Computed properties of TiAsO4F (C2/m)

TiAsO4F was built from HfAsO4F (C2/m) by replacing Hf by Ti.

Structure relaxed by HSE06 in the program VASP. Also run on that structure: SCAN (VASP). Relaxed separately: r2SCAN (VASP) and the machine-learned potential SevenNet-0.

Computing times, on virtual CPUs of a shared Intel Xeon server
Method | k-points | One run
HSE06 (VASP) | 3×3×3 | 17 min on 16 CPUs
r2SCAN (VASP) | 5×5×5 | 5.5 min on 6 CPUs
SCAN (VASP) | 5×5×5 | 11 min on 4 CPUs
SevenNet-0 | n/a | under 1 s on 1 CPU
One run is the wall time to compute the 14-atom cell from scratch, at fixed geometry with those k-points, plus any analysis of its bands, orbitals and charges, which differs between methods. Semilocal runs correct the energies, forces and stresses of HSE06 (VASP) for a coarse k-mesh, and a single run's time leaves them out.

An atom moved by 1.0 Å as the cell relaxed, so its bonds may not be those that it was built with. The cell's proportions changed by 51% as it relaxed. A machine-learned potential finds that this structure, once disturbed, distorts and gains at least 5 meV per atom. The HSE06 k-mesh is coarse, which can put its gap about 0.05 eV off.

Monoclinic, C2/m (No. 12), with a = 8.472 Å, b = 6.503 Å, c = 8.141 Å, β = 120.8°
O 4i (0.250, 0, 0.456), 4i (0.143, 0, 0.718), 8j (0.041, 0.293, 0.205)
F 4i (0.161, 0, 0.065)
As 4i (0.672, 0, 0.308)
Ti 4i (0.031, 0, 0.212)

Ti has 2 F at 1.99 to 2.00 and 4 O at 1.83 to 1.91 Å; As has 4 O at 1.67 to 1.69 Å.

Property | Method and value
Band gap (eV) | HSE06 gives 4.78, r2SCAN gives 3.40, SCAN gives 3.47
Formation energy (eV/atom) | HSE06 gives −2.313, r2SCAN gives −2.397, SevenNet-0 gives −2.186
Volume per atom (Å³) | HSE06 gives 13.75, r2SCAN gives 13.57, SevenNet-0 gives 14.22

In HSE06 the gap is indirect; the valence edge is mainly O p.

At 0 K, SevenNet-0 finds it unstable, with imaginary vibration at the zone centre (down to 40i cm⁻¹).